Relaxed structures: In2CS

A uniaxial stress strained In2CS along [110]. Positive strain is tensile. Indices refer to the conventional cell of the ordered crystal (I-42d). The atoms and the rest of the lattice relaxed, so that the only stress is the imposed one.

In2CS (I-42d), relaxed in HSE06 (VASP):
{"group": "I-42d", "cell": {"a": 5.55, "c": 10.704}, "sites": [["C", "4a", 0, 0, 0], ["In", "8d", 0.1799, 0.75, 0.125], ["S", "4b", 0, 0, 0.5]]}

In2CS (I-42d), relaxed in WC (Quantum ESPRESSO):
{"group": "I-42d", "cell": {"a": 5.531, "c": 10.682}, "sites": [["C", "4a", 0, 0, 0], ["In", "8d", 0.1808, 0.75, 0.125], ["S", "4b", 0, 0, 0.5]]}

In2CS (I-42d), relaxed in LDA (SIESTA):
{"group": "I-42d", "cell": {"a": 5.504, "c": 10.639}, "sites": [["C", "4a", 0, 0, 0], ["In", "8d", 0.1799, 0.75, 0.125], ["S", "4b", 0, 0, 0.5]]}

In2CS (I-42d), +1.5% uniaxial strain along [110], relaxed in HSE06 (VASP):
{"group": "Fdd2", "cell": {"a": 7.846, "b": 7.967, "c": 10.61}, "sites": [["C", "8a", 0, 0, 0.2501], ["In", "16b", 0.0345, 0.2143, 0.3745], ["S", "8a", 0, 0, 0.751]]}

In2CS (I-42d), +1.5% uniaxial strain along [110], relaxed in PBEsol (VASP):
{"group": "Fdd2", "cell": {"a": 7.819, "b": 7.94, "c": 10.586}, "sites": [["C", "8a", 0, 0, 0.25], ["In", "16b", 0.0341, 0.2147, 0.3744], ["S", "8a", 0, 0, 0.7511]]}

In2CS (I-42d), +1.5% uniaxial strain along [110], relaxed in r2SCAN (VASP):
{"group": "Fdd2", "cell": {"a": 7.865, "b": 7.986, "c": 10.637}, "sites": [["C", "8a", 0, 0, 0.2501], ["In", "16b", 0.0344, 0.2144, 0.3745], ["S", "8a", 0, 0, 0.751]]}

In2CS (I-42d), +3% uniaxial strain along [110], relaxed in HSE06 (VASP):
{"group": "Fdd2", "cell": {"a": 7.845, "b": 8.085, "c": 10.516}, "sites": [["C", "8a", 0, 0, 0.2501], ["In", "16b", 0.0339, 0.2136, 0.374], ["S", "8a", 0, 0, 0.7518]]}

In2CS (I-42d), +3% uniaxial strain along [110], relaxed in PBEsol (VASP):
{"group": "Fdd2", "cell": {"a": 7.818, "b": 8.057, "c": 10.487}, "sites": [["C", "8a", 0, 0, 0.2501], ["In", "16b", 0.0335, 0.2141, 0.3739], ["S", "8a", 0, 0, 0.7521]]}

In2CS (I-42d), +3% uniaxial strain along [110], relaxed in r2SCAN (VASP):
{"group": "Fdd2", "cell": {"a": 7.863, "b": 8.104, "c": 10.539}, "sites": [["C", "8a", 0, 0, 0.2501], ["In", "16b", 0.0338, 0.2138, 0.374], ["S", "8a", 0, 0, 0.7519]]}

In2CS (I-42d), +4.5% uniaxial strain along [110], relaxed in HSE06 (VASP):
{"group": "Fdd2", "cell": {"a": 7.843, "b": 8.203, "c": 10.418}, "sites": [["C", "8a", 0, 0, 0.2502], ["In", "16b", 0.0334, 0.2129, 0.3736], ["S", "8a", 0, 0, 0.7526]]}

In2CS (I-42d), +4.5% uniaxial strain along [110], relaxed in PBEsol (VASP):
{"group": "Fdd2", "cell": {"a": 7.817, "b": 8.174, "c": 10.384}, "sites": [["C", "8a", 0, 0, 0.2502], ["In", "16b", 0.0329, 0.2135, 0.3734], ["S", "8a", 0, 0, 0.753]]}

In2CS (I-42d), +4.5% uniaxial strain along [110], relaxed in r2SCAN (VASP):
{"group": "Fdd2", "cell": {"a": 7.863, "b": 8.222, "c": 10.438}, "sites": [["C", "8a", 0, 0, 0.2502], ["In", "16b", 0.0333, 0.2132, 0.3735], ["S", "8a", 0, 0, 0.7527]]}

In2CS (I-42d), +4.5% uniaxial strain along [110], relaxed in WC (Quantum ESPRESSO):
{"group": "Fdd2", "cell": {"a": 7.818, "b": 8.174, "c": 10.38}, "sites": [["C", "8a", 0, 0, 0.2502], ["In", "16b", 0.0329, 0.2136, 0.3734], ["S", "8a", 0, 0, 0.7531]]}

In2CS (I-42d), +4.5% uniaxial strain along [110], relaxed in LDA (SIESTA):
{"group": "Fdd2", "cell": {"a": 7.778, "b": 8.134, "c": 10.339}, "sites": [["C", "8a", 0, 0, 0.2502], ["In", "16b", 0.0334, 0.2133, 0.3733], ["S", "8a", 0, 0, 0.7532]]}

In2CS (I-42d), +4.5% uniaxial strain along [110], other dimensions held, relaxed in HSE06 (VASP):
{"group": "Fdd2", "cell": {"a": 7.849, "b": 8.203, "c": 10.704}, "sites": [["C", "8a", 0, 0, 0.2502], ["In", "16b", 0.034, 0.2123, 0.3739], ["S", "8a", 0, 0, 0.752]]}

In2CS (I-42d), +4.5% uniaxial strain along [110], other dimensions held, relaxed in PBEsol (VASP):
{"group": "Fdd2", "cell": {"a": 7.822, "b": 8.174, "c": 10.683}, "sites": [["C", "8a", 0, 0, 0.2501], ["In", "16b", 0.0334, 0.213, 0.3737], ["S", "8a", 0, 0, 0.7525]]}

In2CS (I-42d), +4.5% uniaxial strain along [110], other dimensions held, relaxed in r2SCAN (VASP):
{"group": "Fdd2", "cell": {"a": 7.868, "b": 8.222, "c": 10.734}, "sites": [["C", "8a", 0, 0, 0.2502], ["In", "16b", 0.0338, 0.2126, 0.3738], ["S", "8a", 0, 0, 0.7522]]}
